Relaxed structures: CeAu4ZnGa

The Ga and Zn atoms of CeAu4ZnGa were arranged in different patterns on the sites that they share. All patterns used one cell of 14 atoms with 4 of these sites, and the atoms and the lattice relaxed.

CeAu4ZnGa (I-4m2), spin-polarized, relaxed in PBEsol (GPAW):
{"group": "I-4m2", "cell": {"a": 6.944, "c": 5.32}, "sites": [["Au", "8g", 0.1988, 0.1988, 0.5], ["Ce", "2a", 0, 0, 0], ["Ga", "2c", 0, 0.5, 0.25], ["Zn", "2d", 0, 0.5, 0.75]]}
